Relaxed structures: GaBAs2

Biaxial strain was applied to GaBAs2 in the (0001) plane. Positive strain is tensile. Indices refer to the conventional cell of the ordered crystal (R3m). On the cubic axes of the simpler crystal in which B and Ga aren't told apart, (0001) is of the type {111}. The atoms and the rest of the lattice relaxed, so that the only stress is the imposed one.

GaBAs2 (R3m), relaxed in revPBE (GPAW):
{"group": "R3m", "cell": {"a": 3.76, "c": 18.765}, "sites": [["As", "3a", 0, 0, 0.3662], ["As", "3a", 0, 0, 0.8866], ["B", "3a", 0, 0, 0.998], ["Ga", "3a", 0, 0, 0.4992]]}

GaBAs2 (R3m), relaxed in LAK (VASP):
{"group": "R3m", "cell": {"a": 3.744, "c": 18.643}, "sites": [["As", "3a", 0, 0, 0.3667], ["As", "3a", 0, 0, 0.8859], ["B", "3a", 0, 0, 0.9978], ["Ga", "3a", 0, 0, 0.4996]]}

GaBAs2 (R3m), relaxed in PBE+D4 (CP2K):
{"group": "R3m", "cell": {"a": 3.694, "c": 18.444}, "sites": [["As", "3a", 0, 0, 0.3665], ["As", "3a", 0, 0, 0.8864], ["B", "3a", 0, 0, 0.9984], ["Ga", "3a", 0, 0, 0.4987]]}

GaBAs2 (R3m), -0.75% biaxial strain in the (0001) plane, relaxed in r2SCAN (VASP):
{"group": "R3m", "cell": {"a": 3.669, "c": 18.447}, "sites": [["As", "3a", 0, 0, 0.3669], ["As", "3a", 0, 0, 0.886], ["B", "3a", 0, 0, 0.9982], ["Ga", "3a", 0, 0, 0.4989]]}

GaBAs2 (R3m), -0.75% biaxial strain in the (0001) plane, relaxed in PBEsol (Quantum ESPRESSO):
{"group": "R3m", "cell": {"a": 3.653, "c": 18.447}, "sites": [["As", "3a", 0, 0, 0.3665], ["As", "3a", 0, 0, 0.8865], ["B", "3a", 0, 0, 0.9985], ["Ga", "3a", 0, 0, 0.4984]]}

GaBAs2 (R3m), -0.75% biaxial strain in the (0001) plane, relaxed in revPBE (GPAW):
{"group": "R3m", "cell": {"a": 3.732, "c": 18.814}, "sites": [["As", "3a", 0, 0, 0.113], ["As", "3a", 0, 0, 0.6338], ["B", "3a", 0, 0, 0.002], ["Ga", "3a", 0, 0, 0.5012]]}

GaBAs2 (R3m), -0.75% biaxial strain in the (0001) plane, relaxed in LAK (VASP):
{"group": "R3m", "cell": {"a": 3.716, "c": 18.688}, "sites": [["As", "3a", 0, 0, 0.3667], ["As", "3a", 0, 0, 0.8862], ["B", "3a", 0, 0, 0.9979], ["Ga", "3a", 0, 0, 0.4992]]}

GaBAs2 (R3m), -0.75% biaxial strain in the (0001) plane, relaxed in PBE+D4 (CP2K):
{"group": "R3m", "cell": {"a": 3.666, "c": 18.493}, "sites": [["As", "3a", 0, 0, 0.1133], ["As", "3a", 0, 0, 0.6335], ["B", "3a", 0, 0, 0.0016], ["Ga", "3a", 0, 0, 0.5016]]}

GaBAs2 (R3m), -1.5% biaxial strain in the (0001) plane, relaxed in r2SCAN (VASP):
{"group": "R3m", "cell": {"a": 3.641, "c": 18.494}, "sites": [["As", "3a", 0, 0, 0.1137], ["As", "3a", 0, 0, 0.6331], ["B", "3a", 0, 0, 0.0018], ["Ga", "3a", 0, 0, 0.5015]]}

GaBAs2 (R3m), -1.5% biaxial strain in the (0001) plane, relaxed in PBEsol (Quantum ESPRESSO):
{"group": "R3m", "cell": {"a": 3.625, "c": 18.503}, "sites": [["As", "3a", 0, 0, 0.3666], ["As", "3a", 0, 0, 0.8869], ["B", "3a", 0, 0, 0.9985], ["Ga", "3a", 0, 0, 0.498]]}

GaBAs2 (R3m), -1.5% biaxial strain in the (0001) plane, relaxed in revPBE (GPAW):
{"group": "R3m", "cell": {"a": 3.704, "c": 18.864}, "sites": [["As", "3a", 0, 0, 0.3662], ["As", "3a", 0, 0, 0.8873], ["B", "3a", 0, 0, 0.998], ["Ga", "3a", 0, 0, 0.4984]]}

GaBAs2 (R3m), -1.5% biaxial strain in the (0001) plane, relaxed in LAK (VASP):
{"group": "R3m", "cell": {"a": 3.688, "c": 18.736}, "sites": [["As", "3a", 0, 0, 0.1135], ["As", "3a", 0, 0, 0.6333], ["B", "3a", 0, 0, 0.0021], ["Ga", "3a", 0, 0, 0.5012]]}

GaBAs2 (R3m), -1.5% biaxial strain in the (0001) plane, relaxed in PBE+D4 (CP2K):
{"group": "R3m", "cell": {"a": 3.638, "c": 18.539}, "sites": [["As", "3a", 0, 0, 0.3665], ["As", "3a", 0, 0, 0.887], ["B", "3a", 0, 0, 0.9983], ["Ga", "3a", 0, 0, 0.4982]]}

GaBAs2 (R3m), -2.25% biaxial strain in the (0001) plane, relaxed in r2SCAN (VASP):
{"group": "R3m", "cell": {"a": 3.613, "c": 18.545}, "sites": [["As", "3a", 0, 0, 0.367], ["As", "3a", 0, 0, 0.8867], ["B", "3a", 0, 0, 0.9982], ["Ga", "3a", 0, 0, 0.4981]]}

GaBAs2 (R3m), -2.25% biaxial strain in the (0001) plane, relaxed in PBEsol (Quantum ESPRESSO):
{"group": "R3m", "cell": {"a": 3.598, "c": 18.576}, "sites": [["As", "3a", 0, 0, 0.1126], ["As", "3a", 0, 0, 0.6334], ["B", "3a", 0, 0, 0.0015], ["Ga", "3a", 0, 0, 0.5025]]}

GaBAs2 (R3m), -2.25% biaxial strain in the (0001) plane, relaxed in revPBE (GPAW):
{"group": "R3m", "cell": {"a": 3.676, "c": 18.914}, "sites": [["As", "3a", 0, 0, 0.1124], ["As", "3a", 0, 0, 0.6337], ["B", "3a", 0, 0, 0.0019], ["Ga", "3a", 0, 0, 0.502]]}

GaBAs2 (R3m), -2.25% biaxial strain in the (0001) plane, relaxed in LAK (VASP):
{"group": "R3m", "cell": {"a": 3.66, "c": 18.78}, "sites": [["As", "3a", 0, 0, 0.1132], ["As", "3a", 0, 0, 0.6333], ["B", "3a", 0, 0, 0.0021], ["Ga", "3a", 0, 0, 0.5015]]}

GaBAs2 (R3m), -2.25% biaxial strain in the (0001) plane, relaxed in PBE+D4 (CP2K):
{"group": "R3m", "cell": {"a": 3.61, "c": 18.589}, "sites": [["As", "3a", 0, 0, 0.1126], ["As", "3a", 0, 0, 0.6335], ["B", "3a", 0, 0, 0.0017], ["Ga", "3a", 0, 0, 0.5022]]}

GaBAs2 (R3m), -2.25% biaxial strain in the (0001) plane, other dimensions held, relaxed in r2SCAN (VASP):
{"group": "R3m", "cell": {"a": 3.613, "c": 18.402}, "sites": [["As", "3a", 0, 0, 0.3669], ["As", "3a", 0, 0, 0.8865], ["B", "3a", 0, 0, 0.9984], ["Ga", "3a", 0, 0, 0.4982]]}

GaBAs2 (R3m), -2.25% biaxial strain in the (0001) plane, other dimensions held, relaxed in PBEsol (Quantum ESPRESSO):
{"group": "R3m", "cell": {"a": 3.598, "c": 18.394}, "sites": [["As", "3a", 0, 0, 0.1129], ["As", "3a", 0, 0, 0.6334], ["B", "3a", 0, 0, 0.0013], ["Ga", "3a", 0, 0, 0.5024]]}

GaBAs2 (R3m), -2.25% biaxial strain in the (0001) plane, other dimensions held, relaxed in revPBE (GPAW):
{"group": "R3m", "cell": {"a": 3.676, "c": 18.765}, "sites": [["As", "3a", 0, 0, 0.1126], ["As", "3a", 0, 0, 0.6338], ["B", "3a", 0, 0, 0.0017], ["Ga", "3a", 0, 0, 0.5019]]}

GaBAs2 (R3m), -2.25% biaxial strain in the (0001) plane, other dimensions held, relaxed in LAK (VASP):
{"group": "R3m", "cell": {"a": 3.66, "c": 18.644}, "sites": [["As", "3a", 0, 0, 0.1133], ["As", "3a", 0, 0, 0.6333], ["B", "3a", 0, 0, 0.0019], ["Ga", "3a", 0, 0, 0.5015]]}
